Relaxed structures: Rb8Sn4Te19I

A second I atom was put on Te sites at different distances from the first, in I-doped Rb2SnTe5. All runs used one cell of 32 atoms, in which the atoms and the lattice relaxed.

Rb8Sn4Te19I (Cm), relaxed in r2SCAN:
{"group": "Cm", "cell": {"a": 16.04, "b": 12.728, "c": 12.239, "beta": 90.64}, "sites": [["I", "2a", 0.1526, 0.5, 0.5823], ["Rb", "4b", 0.2441, 0.2505, 0.9955], ["Rb", "4b", 0.2501, 0.2576, 0.5014], ["Rb", "4b", 0.4972, 0.2675, 0.0077], ["Rb", "4b", 0.4974, 0.22, 0.5088], ["Sn", "2a", 0.2337, 0, 0.7409], ["Sn", "2a", 0.2462, 0.5, 0.2388], ["Sn", "2a", 0.2575, 0, 0.245], ["Sn", "2a", 0.2619, 0.5, 0.7976], ["Te", "2a", 0.0008, 0.5, 0.2522], ["Te", "2a", 0.0062, 0, 0.2487], ["Te", "2a", 0.1056, 0.5, 0.9338], ["Te", "2a", 0.139, 0, 0.4139], ["Te", "2a", 0.152, 0, 0.0659], ["Te", "2a", 0.3345, 0, 0.5607], ["Te", "2a", 0.3423, 0.5, 0.0523], ["Te", "2a", 0.3522, 0, 0.9165], ["Te", "2a", 0.3695, 0.5, 0.4068], ["Te", "2a", 0.4843, 0, 0.7657], ["Te", "2a", 0.4933, 0.5, 0.7474], ["Te", "4b", 0.1264, 0.1724, 0.7471], ["Te", "4b", 0.1338, 0.332, 0.2519], ["Te", "4b", 0.3667, 0.1706, 0.2501], ["Te", "4b", 0.3718, 0.3232, 0.7532]]}

Rb8Sn4Te19I (Cm), relaxed in PBEsol:
{"group": "Cm", "cell": {"a": 15.715, "b": 12.4, "c": 11.941, "beta": 90.54}, "sites": [["I", "2a", 0.1484, 0.5, 0.581], ["Rb", "4b", 0.2442, 0.2511, 0.9957], ["Rb", "4b", 0.2494, 0.2567, 0.5019], ["Rb", "4b", 0.4971, 0.2627, 0.0064], ["Rb", "4b", 0.4971, 0.2301, 0.5034], ["Sn", "2a", 0.2348, 0, 0.7447], ["Sn", "2a", 0.2465, 0.5, 0.2419], ["Sn", "2a", 0.2569, 0, 0.2468], ["Sn", "2a", 0.262, 0.5, 0.798], ["Te", "2a", 0.0001, 0.5, 0.2499], ["Te", "2a", 0.0051, 0, 0.247], ["Te", "2a", 0.1062, 0.5, 0.9383], ["Te", "2a", 0.1375, 0, 0.4208], ["Te", "2a", 0.1487, 0, 0.0629], ["Te", "2a", 0.3404, 0, 0.5606], ["Te", "2a", 0.3485, 0.5, 0.0526], ["Te", "2a", 0.3569, 0, 0.9229], ["Te", "2a", 0.3701, 0.5, 0.416], ["Te", "2a", 0.4848, 0, 0.7586], ["Te", "2a", 0.4931, 0.5, 0.7417], ["Te", "4b", 0.1232, 0.1767, 0.7473], ["Te", "4b", 0.1317, 0.3267, 0.2511], ["Te", "4b", 0.3679, 0.1759, 0.2494], ["Te", "4b", 0.3727, 0.3166, 0.7529]]}

Rb4Sn2Te9I (Cm), close pair, relaxed in r2SCAN:
{"group": "Cm", "cell": {"a": 17.054, "b": 12.977, "c": 12.119, "beta": 90.19}, "sites": [["I", "2a", 0.1092, 0.5, 0.537], ["I", "2a", 0.4657, 0, 0.7815], ["Rb", "4b", 0.0048, 0.2916, 0.9828], ["Rb", "4b", 0.2422, 0.2691, 0.5112], ["Rb", "4b", 0.2533, 0.2511, 0.9992], ["Rb", "4b", 0.4977, 0.2536, 0.5005], ["Sn", "2a", 0.2184, 0, 0.7542], ["Sn", "2a", 0.2246, 0.5, 0.2524], ["Sn", "2a", 0.2687, 0.5, 0.7269], ["Sn", "2a", 0.2801, 0, 0.2506], ["Te", "2a", 0.002, 0.5, 0.2347], ["Te", "2a", 0.1765, 0, 0.0747], ["Te", "2a", 0.1833, 0, 0.4373], ["Te", "2a", 0.1854, 0.5, 0.9378], ["Te", "2a", 0.3204, 0, 0.5713], ["Te", "2a", 0.3223, 0, 0.936], ["Te", "2a", 0.3262, 0.5, 0.0709], ["Te", "2a", 0.3425, 0.5, 0.4188], ["Te", "2a", 0.4662, 0.5, 0.2751], ["Te", "2a", 0.4923, 0.5, 0.7518], ["Te", "4b", 0.1239, 0.3304, 0.2417], ["Te", "4b", 0.1293, 0.1753, 0.7523], ["Te", "4b", 0.3774, 0.1712, 0.2491], ["Te", "4b", 0.3828, 0.33, 0.7578]]}

Rb4Sn2Te9I (Cm), close pair, relaxed in PBEsol:
{"group": "Cm", "cell": {"a": 16.125, "b": 12.633, "c": 11.862, "beta": 90.03}, "sites": [["I", "2a", 0.0956, 0, 0.4585], ["I", "2a", 0.4793, 0.5, 0.2041], ["Rb", "4b", 0.0013, 0.2389, 0.0036], ["Rb", "4b", 0.2434, 0.2305, 0.4926], ["Rb", "4b", 0.2501, 0.2516, 0.0011], ["Rb", "4b", 0.4974, 0.2407, 0.502], ["Sn", "2a", 0.2268, 0.5, 0.2467], ["Sn", "2a", 0.2344, 0, 0.7471], ["Sn", "2a", 0.263, 0, 0.2801], ["Sn", "2a", 0.2668, 0.5, 0.7485], ["Te", "2a", 0.0004, 0, 0.7675], ["Te", "2a", 0.1596, 0.5, 0.929], ["Te", "2a", 0.1647, 0.5, 0.5576], ["Te", "2a", 0.178, 0, 0.0615], ["Te", "2a", 0.3246, 0.5, 0.4402], ["Te", "2a", 0.3317, 0, 0.9428], ["Te", "2a", 0.3331, 0.5, 0.058], ["Te", "2a", 0.3631, 0, 0.5817], ["Te", "2a", 0.4942, 0, 0.2516], ["Te", "2a", 0.4968, 0, 0.7361], ["Te", "4b", 0.1261, 0.1734, 0.7543], ["Te", "4b", 0.127, 0.3226, 0.2475], ["Te", "4b", 0.3731, 0.3258, 0.7486], ["Te", "4b", 0.3788, 0.1765, 0.245]]}

Rb4Sn2Te9I (Cm), middle pair, relaxed in r2SCAN:
{"group": "Cm", "cell": {"a": 16.819, "b": 12.707, "c": 12.199, "beta": 90.91}, "sites": [["I", "2a", 0.1332, 0.5, 0.5826], ["I", "2a", 0.3476, 0.5, 0.3947], ["Rb", "4b", 0.2438, 0.2527, 0.9898], ["Rb", "4b", 0.2474, 0.2691, 0.5065], ["Rb", "4b", 0.4942, 0.2126, 0.5219], ["Rb", "4b", 0.4973, 0.2656, 0.9991], ["Sn", "2a", 0.2262, 0, 0.7414], ["Sn", "2a", 0.2295, 0.5, 0.2202], ["Sn", "2a", 0.2602, 0.5, 0.7999], ["Sn", "2a", 0.2777, 0, 0.2494], ["Te", "2a", 0.0038, 0.5, 0.2579], ["Te", "2a", 0.0414, 0, 0.2329], ["Te", "2a", 0.0926, 0.5, 0.9446], ["Te", "2a", 0.1616, 0, 0.0798], ["Te", "2a", 0.1676, 0, 0.4182], ["Te", "2a", 0.3223, 0, 0.5572], ["Te", "2a", 0.3336, 0.5, 0.0502], ["Te", "2a", 0.3419, 0, 0.9118], ["Te", "2a", 0.4837, 0, 0.7783], ["Te", "2a", 0.4906, 0.5, 0.7496], ["Te", "4b", 0.1297, 0.1754, 0.7459], ["Te", "4b", 0.1304, 0.3281, 0.2502], ["Te", "4b", 0.3758, 0.3292, 0.751], ["Te", "4b", 0.3778, 0.173, 0.2511]]}

Rb4Sn2Te9I (Cm), middle pair, relaxed in PBEsol:
{"group": "Cm", "cell": {"a": 16.371, "b": 12.426, "c": 11.862, "beta": 91.46}, "sites": [["I", "2a", 0.139, 0.5, 0.5807], ["I", "2a", 0.3499, 0.5, 0.4014], ["Rb", "4b", 0.2444, 0.2542, 0.9924], ["Rb", "4b", 0.2472, 0.2634, 0.5034], ["Rb", "4b", 0.4946, 0.2112, 0.5172], ["Rb", "4b", 0.4974, 0.2585, 0.9987], ["Sn", "2a", 0.2282, 0, 0.7454], ["Sn", "2a", 0.2308, 0.5, 0.2194], ["Sn", "2a", 0.2627, 0.5, 0.7964], ["Sn", "2a", 0.2729, 0, 0.2476], ["Te", "2a", 0.0025, 0.5, 0.2454], ["Te", "2a", 0.034, 0, 0.2351], ["Te", "2a", 0.1101, 0.5, 0.9426], ["Te", "2a", 0.1573, 0, 0.4165], ["Te", "2a", 0.1592, 0, 0.0664], ["Te", "2a", 0.3296, 0, 0.5626], ["Te", "2a", 0.3352, 0, 0.933], ["Te", "2a", 0.3432, 0.5, 0.0505], ["Te", "2a", 0.4854, 0, 0.788], ["Te", "2a", 0.4922, 0.5, 0.7566], ["Te", "4b", 0.1238, 0.1764, 0.7463], ["Te", "4b", 0.1283, 0.3228, 0.2476], ["Te", "4b", 0.3739, 0.3215, 0.7514], ["Te", "4b", 0.3775, 0.1769, 0.2491]]}

Rb4Sn2Te9I (P1), far pair, relaxed in r2SCAN:
32
Lattice="-4.4634 4.4499 -8.0129 4.4762 -4.5206 -8.0595 -8.7448 -8.7735 -0.0312" pbc="T T T"
Te -2.901 -1.526 -14.175
I -6.064 -6.931 -14.069
Rb -8.586 -8.861 -12.054
Te 0.133 -4.433 -12.029
Te -4.452 -0.036 -12.024
Rb -4.619 -4.298 -11.94
Te -8.868 -4.438 -11.787
Te -10.421 -6.117 -10.232
Te -1.351 -5.879 -9.93
Te -2.926 -1.487 -9.88
Te 1.63 -2.935 -9.773
Te -5.937 -7.198 -9.658
Te -7.469 -3.002 -9.638
Sn -4.55 -8.928 -8.117
Sn 0.101 -4.432 -7.989
Rb -13.175 -4.324 -8.014
Rb -4.418 -4.327 -8.005
Rb 0.008 -0.054 -8.005
Rb -8.749 0.08 -7.974
Sn -4.376 0.051 -8.024
Sn -9.086 -4.669 -7.867
I -2.747 -7.25 -6.525
Te -2.79 1.626 -6.366
Te -5.815 -10.389 -6.186
Te -1.479 -2.952 -6.231
Te -5.863 -1.429 -6.17
Te -7.041 -6.007 -5.94
Te -8.398 -4.564 -3.961
Rb -4.184 -4.538 -3.964
Rb -0.044 -0.062 -4.029
Te -1.455 -2.93 -1.826
Te -7.224 -5.84 -1.738

Rb4Sn2Te9I (P1), far pair, relaxed in PBEsol:
32
Lattice="-4.3232 4.3859 -7.8852 4.4265 -4.3752 -7.9371 -8.4463 -8.4568 0.0618" pbc="T T T"
Rb -8.298 -8.431 -15.719
Te -2.683 -1.422 -13.881
I -5.703 -6.776 -13.844
Rb 0.226 -0.187 -11.818
Te -4.26 0.054 -11.816
Rb -4.434 -4.054 -11.726
Te -8.331 -4.007 -11.577
Te -10.041 -5.737 -10.194
Te -1.256 -5.666 -9.763
Te -5.677 -6.962 -9.687
Te -2.712 -1.444 -9.72
Te 1.775 -2.649 -9.475
Te -7.006 -2.639 -9.19
Sn -4.54 -8.902 -7.99
Rb 0.21 -8.518 -7.874
Sn -4.213 0.116 -7.949
Rb -8.377 -8.407 -7.783
Rb -4.164 -4.247 -7.842
Sn 0.199 -4.225 -7.813
Sn -8.649 -4.451 -7.73
I -2.618 -7.046 -6.409
Te -2.661 1.678 -6.265
Te -1.401 -2.774 -6.03
Te -5.686 -1.352 -6.045
Te -6.831 -5.713 -5.805
Te -5.601 -10.056 -5.478
Te -4.231 0.131 -3.955
Rb -3.999 -4.463 -3.866
Rb -0.17 0.114 -3.932
Te -8.32 -4.256 -3.76
Te -6.928 -5.702 -1.802
Te -1.44 -2.761 -1.832

Rb2SnTe5 (Cm), relaxed in r2SCAN:
{"group": "Cm", "cell": {"a": 15.729, "b": 12.635, "c": 12.402, "beta": 90.01}, "sites": [["Rb", "4b", 0.2471, 0.25, 0], ["Rb", "4b", 0.2471, 0.25, 0.5], ["Rb", "4b", 0.4971, 0.2501, 0.0001], ["Rb", "4b", 0.4971, 0.2498, 0.5003], ["Sn", "2a", 0.245, 0.5, 0.25], ["Sn", "2a", 0.245, 0, 0.7499], ["Sn", "2a", 0.2492, 0.5, 0.75], ["Sn", "2a", 0.2492, 0, 0.25], ["Te", "2a", 0.1358, 0.5, 0.9231], ["Te", "2a", 0.1358, 0, 0.4231], ["Te", "2a", 0.1359, 0, 0.0768], ["Te", "2a", 0.1359, 0.5, 0.5768], ["Te", "2a", 0.3582, 0.5, 0.0768], ["Te", "2a", 0.3582, 0, 0.5768], ["Te", "2a", 0.3584, 0.5, 0.423], ["Te", "2a", 0.3584, 0, 0.923], ["Te", "2a", 0.4971, 0.5, 0.25], ["Te", "2a", 0.4971, 0, 0.75], ["Te", "2a", 0.4971, 0, 0.25], ["Te", "2a", 0.4971, 0.5, 0.7498], ["Te", "4b", 0.1317, 0.3292, 0.25], ["Te", "4b", 0.1317, 0.1708, 0.75], ["Te", "4b", 0.3625, 0.3292, 0.75], ["Te", "4b", 0.3625, 0.1708, 0.25]]}

Rb2SnTe5 (Cm), relaxed in PBEsol:
{"group": "Cm", "cell": {"a": 15.464, "b": 12.353, "c": 12.064, "beta": 90.02}, "sites": [["Rb", "4b", 0.2471, 0.25, 0.9999], ["Rb", "4b", 0.2471, 0.25, 0.5], ["Rb", "4b", 0.4971, 0.2497, 0.0004], ["Rb", "4b", 0.4971, 0.2501, 0.5001], ["Sn", "2a", 0.2443, 0.5, 0.2499], ["Sn", "2a", 0.2443, 0, 0.7499], ["Sn", "2a", 0.2498, 0.5, 0.75], ["Sn", "2a", 0.2498, 0, 0.25], ["Te", "2a", 0.1351, 0.5, 0.9286], ["Te", "2a", 0.1351, 0.5, 0.5713], ["Te", "2a", 0.1351, 0, 0.4286], ["Te", "2a", 0.1351, 0, 0.0713], ["Te", "2a", 0.359, 0, 0.5713], ["Te", "2a", 0.359, 0.5, 0.0713], ["Te", "2a", 0.3591, 0.5, 0.4286], ["Te", "2a", 0.3591, 0, 0.9286], ["Te", "2a", 0.4971, 0, 0.7499], ["Te", "2a", 0.4971, 0.5, 0.25], ["Te", "2a", 0.4971, 0.5, 0.75], ["Te", "2a", 0.4971, 0, 0.2499], ["Te", "4b", 0.1295, 0.3242, 0.25], ["Te", "4b", 0.1295, 0.1758, 0.75], ["Te", "4b", 0.3646, 0.3242, 0.75], ["Te", "4b", 0.3646, 0.1758, 0.25]]}
